Crystal record: NaCd2GaSe2S2 (Fmm2)

NaCd2GaSe2S2 was built from NaCd2GaS4 (I-42m) by replacing 50% of the S by Se in an ordered pattern.

The geometry is from r2SCAN (500 eV cutoff) under symmetry constraints. Single-point runs followed with the hybrid HSE06. Values from PBEsol follow a separate relaxation.

Computing times, on virtual CPUs of a shared AMD EPYC server
Method | k-points | One run
r2SCAN | 6×6×6 | 1.8 min on 1 CPU
PBEsol | 6×6×6 | 61 s on 1 CPU
r2SCAN+D3(BJ) | 6×6×6 | 59 s on 1 CPU
HSE06 | 3×3×3 | 72 s on 1 CPU
DD-r2SCANH | 3×3×3 | 1.7 min on 1 CPU
One run is the wall time to compute the 8-atom cell from scratch, at fixed geometry with those k-points, plus any analysis of its bands, orbitals and charges, which differs between methods. One run of DD-r2SCANH leaves out the run for its permittivity.

The formation energy's elemental references include the S8 molecule.

The crystal is orthorhombic (Fmm2). Its primitive cell in JSON:
{"lattice_angstrom": [[-3.0775, 3.0775, 5.3691], [3.0775, -3.0775, 5.3691], [3.1336, 3.1336, -5.3691]], "species": ["Na", "Se", "Se", "S", "S", "Ga", "Cd", "Cd"], "fractional": [[0.0203, 0.0203, 0.0], [0.149, 0.6054, 0.0], [0.6054, 0.149, 0.0], [0.403, 0.403, 0.5684], [0.8346, 0.8346, 0.4316], [0.5025, 0.5025, 0.0], [0.2426, 0.7426, 0.5], [0.7426, 0.2426, 0.5]]}

Property | Method and value
Band gap (eV) | r2SCAN gives 1.87, HSE06 gives 2.37, PBEsol gives 1.32
Formation energy (eV/atom) | r2SCAN gives −0.926, PBEsol gives −0.738
Volume per atom (Å³) | r2SCAN gives 25.89, PBEsol gives 25.42
Mean static permittivity | r2SCAN gives 8.7, PBEsol gives 9.4

In r2SCAN the gap is direct; the valence edge is mainly S p and Se p.

At 0 K, r2SCAN finds no imaginary vibration at the zone centre. Its r2SCAN energy of mixing from NaCd2GaS4 and NaCd2GaSe4 in the I-42m structure is +4 meV/atom.